Computed properties of MgSn4S4Se (R3m)

This crystal was derived from PbSn4S4Se (R3m; itself made from Sn4GeSeTe4 by substitution) by replacing Pb by Mg.

The DFT code relaxed the cell in PBEsol, with the DFT code's soft PAW datasets, plane waves to 420 eV, Gaussian smearing of 0.1 eV. A copy was also relaxed with the machine-learned potential PET-OMat-S, r2SCAN and the hybrid HSE06.

Computing times, on virtual CPUs of a shared AMD EPYC server
Method | k-points | One run
PBEsol | 9×9×9 | 2 min on 1 CPU
r2SCAN | 9×9×9 | 1.9 min on 1 CPU
HSE06 | 9×9×9 | 84 s on 16 CPUs
PET-OMat-S | n/a | under 1 s on 1 CPU
One run is the wall time to compute the 10-atom cell from scratch, at fixed geometry with those k-points, plus any analysis of its bands, orbitals and charges, which differs between methods.

The formation energy's elemental references include the S8 molecule. The density of states is a broadened average over interpolated bands, and can be 20% or more from the value at the Fermi level itself.

Trigonal, R3m (No. 160, hexagonal axes), with a = 4.024 Å, c = 49.547 Å
S 3a (0, 0, 0.0998), 3a (0, 0, 0.5008), 3a (0, 0, 0.9020), 3a (0, 0, 0.3045)
Se 3a (0, 0, 0.6953)
Sn 3a (0, 0, 0.3987), 3a (0, 0, 0.7995), 3a (0, 0, 0.2005), 3a (0, 0, 0.6015)
Mg 3a (0, 0, 0.9972)

Property | PBEsol | PET-OMat-S | r2SCAN | HSE06
Band gap (eV) | 0.00 | n/a | 0.14 | n/a
Formation energy (eV/atom) | −0.617 | −0.582 | −0.610 | −0.551
Volume per atom (Å³) | 23.17 | 24.39 | 24.25 | 24.19
Bulk modulus (GPa) | n/a | 43 | n/a | n/a
Density of states at E_F (states/eV per atom) | 0.04 | n/a | n/a | n/a
Highest phonon at Γ (cm⁻¹) | 262 | 271 | 272 | n/a

It has no band gap in PBEsol.

At 0 K, PBEsol finds no imaginary vibration at the zone centre, though PET-OMat-S finds it unstable, with imaginary vibration in a supercell of 40 atoms (down to 32i cm⁻¹).